Trigonal MgCd5Se4Te2 from first principles

MgCd5Se4Te2 was modelled from MgZn5Se4Te2 (P31m; itself made from ZnSe by substitution) by replacing Zn by Cd.

Method
r2SCAN: meta-GGA DFT (our DFT code), gave the structure
HSE06: hybrid DFT (VASP), at the r2SCAN geometry

Computing times, on virtual CPUs of a shared Intel Xeon server
Method | k-points | One run
r2SCAN (our DFT code) | 4×4×4 | not given
GLLB-SC (GPAW) | 4×4×4 | 1.9 min on 2 CPUs
TASK (GPAW) | 4×4×4 | 5 min on 4 CPUs
B3PW91 (VASP) | 2×2×2 | not given
HSE06 (VASP) | 2×2×2 | not given
One run is the wall time to compute the 12-atom cell from scratch, at fixed geometry with those k-points, plus any analysis of its bands, orbitals and charges, which differs between methods.

Spin-orbit coupling is left out of the properties listed below, though the crystal holds Te. For the thermal conductivity, force constants were fitted to randomly displaced supercells, with k-meshes of their own, for the phonons' Boltzmann equation with three-phonon, four-phonon and isotope scattering. The crystal is perfect, ordered and at its 0 K volume, and conduction and scattering by electrons are left out. With r2SCAN or PBEsol, half of about 90 measured crystals came within a fifth and nine in ten within a factor of 2, not counting the softest and most anharmonic, for which no value is given. A random alloy can conduct several times less than an ordered one, and tens of times less if its masses differ widely. A learned potential lacks long-range dipole forces, and is typically 10 to 25% from DFT.

Structure
data_MgCd5Se4Te2
_symmetry_space_group_name_H-M 'P31m'
_symmetry_Int_Tables_number 157
_cell_length_a 7.648
_cell_length_b 7.648
_cell_length_c 7.211
_cell_angle_alpha 90
_cell_angle_beta 90
_cell_angle_gamma 120
loop_
_atom_site_label
_atom_site_fract_x
_atom_site_fract_y
_atom_site_fract_z
Mg1 0 0 0.5028
Cd1 0 0.3153 0.0114
Cd2 0.3333 0.6667 0.4807
Se1 0 0.3213 0.38
Se2 0 0 0.8629
Te1 0.3333 0.6667 0.8742

Properties
Band gap (eV): r2SCAN gives 1.21, HSE06 gives 1.60
Formation energy (eV/atom): r2SCAN gives −0.798
Volume per atom (Å³): r2SCAN gives 30.44
Mean lattice thermal conductivity at 300 K (W/(m K)): r2SCAN gives 3.41

In r2SCAN the gap is direct; the valence edge is mainly Te p and Se p. The machine-learned potential PET-OMat-S+D3(BJ) disagrees on the mean lattice thermal conductivity at 300 K, giving 2.13 W/(m K). TASK in the program GPAW disagrees on the band gap, giving 2.18 eV.

Stability
At 0 K, r2SCAN finds no imaginary vibration at the zone centre.